Relaxed structures: Fe2IrAl3

Films of Fe2IrAl3 with (110) faces were cut to different thicknesses. Each has the bulk's composition, and bare surfaces. The in-plane lattice was held at the bulk's, and all atoms relaxed.

Fe2IrAl3 (P4/mmm), spin-polarized, relaxed in PBEsol:
{"group": "P4/mmm", "cell": {"a": 2.902, "c": 8.641}, "sites": [["Al", "1d", 0.5, 0.5, 0.5], ["Al", "2h", 0.5, 0.5, 0.1803], ["Fe", "2g", 0, 0, 0.3413], ["Ir", "1a", 0, 0, 0]]}

The (110) surface of Fe2IrAl3 (P4/mmm), 4.1 Å film, spin-polarized, relaxed in PBEsol:
12
Lattice="8.6413 0 0 0 4.1033 0 0 0 15.0517" pbc="T T F"
Al 4.321 0 6.12
Al 1.386 0 6.255
Al 7.255 0 6.255
Ir 0 2.052 6.541
Fe 2.956 2.052 6.818
Fe 5.686 2.052 6.818
Fe 2.956 0 8.234
Fe 5.686 0 8.234
Ir 0 0 8.511
Al 1.386 2.052 8.797
Al 7.255 2.052 8.797
Al 4.321 2.052 8.932

The (110) surface of Fe2IrAl3 (P4/mmm), 4.1 Å film, spin-polarized, relaxed in r2SCAN:
12
Lattice="8.5679 0 0 0 4.1354 0 0 0 15.0517" pbc="T T F"
Al 4.284 0 5.994
Al 1.357 0 6.236
Al 7.211 0 6.236
Ir 0 2.068 6.536
Fe 2.992 2.068 6.765
Fe 5.576 2.068 6.765
Fe 2.992 0 8.286
Fe 5.576 0 8.286
Ir 0 0 8.516
Al 1.357 2.068 8.815
Al 7.211 2.068 8.815
Al 4.284 2.068 9.058

The (110) surface of Fe2IrAl3 (P4/mmm), 6.2 Å film, spin-polarized, relaxed in PBEsol:
18
Lattice="8.6413 0 0 0 4.1033 0 0 0 17.1035" pbc="T T F"
Al 1.479 0 6.368
Al 4.321 0 6.363
Al 7.163 0 6.368
Ir 0 2.052 6.533
Fe 2.972 2.052 6.552
Fe 5.669 2.052 6.552
Ir 0 0 8.552
Fe 2.978 0 8.552
Fe 5.664 0 8.552
Al 1.507 2.052 8.552
Al 4.321 2.052 8.552
Al 7.134 2.052 8.552
Ir 0 2.052 10.57
Fe 2.972 2.052 10.551
Fe 5.669 2.052 10.551
Al 1.479 0 10.735
Al 4.321 0 10.74
Al 7.163 0 10.735

The (110) surface of Fe2IrAl3 (P4/mmm), 6.2 Å film, spin-polarized, relaxed in r2SCAN (doubtful):
18
Lattice="8.5679 0 0 0 4.1354 0 0 0 17.1035" pbc="T T F"
Al 1.37 0 6.2
Al 4.284 0 6.166
Al 7.198 0 6.2
Ir 0 2.068 6.479
Fe 2.924 2.068 6.48
Fe 5.644 2.068 6.48
Ir 0 0 8.552
Fe 2.87 0 8.552
Fe 5.698 0 8.552
Al 1.404 2.068 8.552
Al 4.284 2.068 8.552
Al 7.164 2.068 8.552
Ir 0 2.068 10.624
Fe 2.924 2.068 10.624
Fe 5.644 2.068 10.624
Al 1.37 0 10.904
Al 4.284 0 10.938
Al 7.198 0 10.904

The (110) surface of Fe2IrAl3 (P4/mmm), 8.2 Å film, spin-polarized, relaxed in PBEsol:
24
Lattice="8.6413 0 0 0 4.1033 0 0 0 19.1552" pbc="T T F"
Al 1.457 0 6.303
Al 4.321 0 6.269
Al 7.184 0 6.303
Ir 0 2.052 6.548
Fe 3.004 2.052 6.652
Fe 5.637 2.052 6.652
Fe 2.928 0 8.392
Fe 5.714 0 8.392
Ir 0 0 8.537
Al 1.518 2.052 8.603
Al 7.124 2.052 8.603
Al 4.321 2.052 8.715
Al 4.321 0 10.44
Al 1.518 0 10.553
Al 7.124 0 10.553
Ir 0 2.052 10.618
Fe 2.928 2.052 10.763
Fe 5.714 2.052 10.763
Fe 3.004 0 12.503
Fe 5.637 0 12.503
Ir 0 0 12.607
Al 1.457 2.052 12.853
Al 4.321 2.052 12.886
Al 7.184 2.052 12.853

The (110) surface of Fe2IrAl3 (P4/mmm), 8.2 Å film, spin-polarized, relaxed in r2SCAN (doubtful):
24
Lattice="8.5679 0 0 0 4.1354 0 0 0 19.1552" pbc="T T F"
Al 4.284 0 5.727
Al 1.335 0 6.059
Al 7.233 0 6.059
Ir 0 2.068 6.494
Fe 2.993 2.068 6.506
Fe 5.575 2.068 6.506
Fe 3.045 0 8.003
Fe 5.523 0 8.003
Ir 0 0 8.524
Al 1.488 2.068 8.587
Al 7.08 2.068 8.587
Al 4.284 2.068 8.775
Al 4.284 0 10.38
Al 1.488 0 10.568
Al 7.08 0 10.568
Ir 0 2.068 10.631
Fe 3.045 2.068 11.152
Fe 5.523 2.068 11.152
Fe 2.993 0 12.649
Fe 5.575 0 12.649
Ir 0 0 12.661
Al 1.335 2.068 13.096
Al 7.233 2.068 13.096
Al 4.284 2.068 13.428
